Relaxed structures: HfZrCl6

Hydrostatic pressure was applied to HfZrCl6. The atoms and the lattice relaxed at each pressure.

HfZrCl6 (P312), at 1.5 GPa, relaxed in PBE+D3(BJ) (VASP):
{"group": "P312", "cell": {"a": 5.97, "c": 5.844}, "sites": [["Cl", "6l", 0.006, 0.345, 0.2559], ["Hf", "1e", "2/3", "1/3", 0], ["Zr", "1a", 0, 0, 0]]}

HfZrCl6 (P312), at 3 GPa, relaxed in PBE+D3(BJ) (VASP):
{"group": "P312", "cell": {"a": 5.915, "c": 5.728}, "sites": [["Cl", "6l", 0.0087, 0.3475, 0.2606], ["Hf", "1e", "2/3", "1/3", 0], ["Zr", "1a", 0, 0, 0]]}

HfZrCl6 (P312), at 4.5 GPa, relaxed in PBE+D3(BJ) (VASP):
{"group": "P312", "cell": {"a": 5.869, "c": 5.645}, "sites": [["Cl", "6l", 0.0108, 0.3494, 0.2639], ["Hf", "1e", "2/3", "1/3", 0], ["Zr", "1a", 0, 0, 0]]}

HfZrCl6 (P312), at 6 GPa, relaxed in PBE+D3(BJ) (VASP):
{"group": "P312", "cell": {"a": 5.828, "c": 5.581}, "sites": [["Cl", "6l", 0.0125, 0.3509, 0.2665], ["Hf", "1e", "2/3", "1/3", 0], ["Zr", "1a", 0, 0, 0]]}
